Relaxed structures: W2Mo2S7Se

A uniaxial stress strained W2Mo2S7Se along [001]. Positive strain is tensile. Indices refer to the conventional cell of the ordered crystal (Cm). The atoms and the rest of the lattice relaxed, so that the only stress is the imposed one.

W2Mo2S7Se (Cm), -1% uniaxial strain along [001], relaxed in PBE+D3(BJ) (GPAW):
{"group": "Cm", "cell": {"a": 25.013, "b": 3.174, "c": 5.428, "beta": 102.49}, "sites": [["Mo", "2a", 0.127, 0, 0.4579], ["Mo", "2a", 0.3742, 0.5, 0.5411], ["S", "2a", 0.0627, 0.5, 0.2309], ["S", "2a", 0.1906, 0, 0.8579], ["S", "2a", 0.1916, 0.5, 0.3602], ["S", "2a", 0.3098, 0.5, 0.1422], ["S", "2a", 0.3099, 0, 0.642], ["S", "2a", 0.4384, 0, 0.7709], ["S", "2a", 0.4385, 0.5, 0.2695], ["Se", "2a", 0.0561, 0, 0.7236], ["W", "2a", 0.1272, 0.5, 0.9644], ["W", "2a", 0.3741, 0, 0.0395]]}

W2Mo2S7Se (Cm), -0.5% uniaxial strain along [001], relaxed in PBE+D3(BJ) (GPAW):
{"group": "Cm", "cell": {"a": 25.003, "b": 3.171, "c": 5.455, "beta": 102.57}, "sites": [["Mo", "2a", 0.1269, 0, 0.4576], ["Mo", "2a", 0.3742, 0.5, 0.5412], ["S", "2a", 0.0628, 0.5, 0.2304], ["S", "2a", 0.1905, 0, 0.8574], ["S", "2a", 0.1915, 0.5, 0.3596], ["S", "2a", 0.3099, 0.5, 0.1427], ["S", "2a", 0.3099, 0, 0.6425], ["S", "2a", 0.4383, 0, 0.7714], ["S", "2a", 0.4384, 0.5, 0.27], ["Se", "2a", 0.0561, 0, 0.7231], ["W", "2a", 0.1272, 0.5, 0.9644], ["W", "2a", 0.3741, 0, 0.0396]]}

W2Mo2S7Se (Cm), +0.5% uniaxial strain along [001], relaxed in PBE+D3(BJ) (GPAW):
{"group": "Cm", "cell": {"a": 24.982, "b": 3.164, "c": 5.51, "beta": 102.71}, "sites": [["Mo", "2a", 0.1258, 0, 0.4584], ["Mo", "2a", 0.3731, 0.5, 0.5429], ["S", "2a", 0.0617, 0, 0.7292], ["S", "2a", 0.0617, 0.5, 0.2275], ["S", "2a", 0.19, 0.5, 0.3563], ["S", "2a", 0.19, 0, 0.8563], ["S", "2a", 0.3085, 0, 0.6415], ["S", "2a", 0.3096, 0.5, 0.1437], ["S", "2a", 0.4372, 0, 0.7707], ["Se", "2a", 0.4437, 0.5, 0.2777], ["W", "2a", 0.1259, 0.5, 0.9603], ["W", "2a", 0.3728, 0, 0.0356]]}

W2Mo2S7Se (Cm), +1% uniaxial strain along [001], relaxed in PBE+D3(BJ) (GPAW):
{"group": "Cm", "cell": {"a": 24.971, "b": 3.161, "c": 5.537, "beta": 102.78}, "sites": [["Mo", "2a", 0.1258, 0, 0.4582], ["Mo", "2a", 0.3731, 0.5, 0.5432], ["S", "2a", 0.0617, 0, 0.7288], ["S", "2a", 0.0618, 0.5, 0.227], ["S", "2a", 0.1899, 0.5, 0.3558], ["S", "2a", 0.19, 0, 0.8558], ["S", "2a", 0.3085, 0, 0.6421], ["S", "2a", 0.3097, 0.5, 0.1442], ["S", "2a", 0.4372, 0, 0.7712], ["Se", "2a", 0.4437, 0.5, 0.2781], ["W", "2a", 0.1259, 0.5, 0.9602], ["W", "2a", 0.3728, 0, 0.0355]]}

W2Mo2S7Se (Cm), +1% uniaxial strain along [001], other dimensions held, relaxed in PBE+D3(BJ) (GPAW):
{"group": "Cm", "cell": {"a": 25.004, "b": 3.168, "c": 5.537, "beta": 102.77}, "sites": [["Mo", "2a", 0.1258, 0, 0.4582], ["Mo", "2a", 0.3731, 0.5, 0.5431], ["S", "2a", 0.0618, 0, 0.7291], ["S", "2a", 0.0619, 0.5, 0.2273], ["S", "2a", 0.1898, 0.5, 0.3558], ["S", "2a", 0.1898, 0, 0.8559], ["S", "2a", 0.3087, 0, 0.6421], ["S", "2a", 0.3098, 0.5, 0.1441], ["S", "2a", 0.437, 0, 0.7709], ["Se", "2a", 0.4436, 0.5, 0.2778], ["W", "2a", 0.1259, 0.5, 0.9602], ["W", "2a", 0.3728, 0, 0.0355]]}
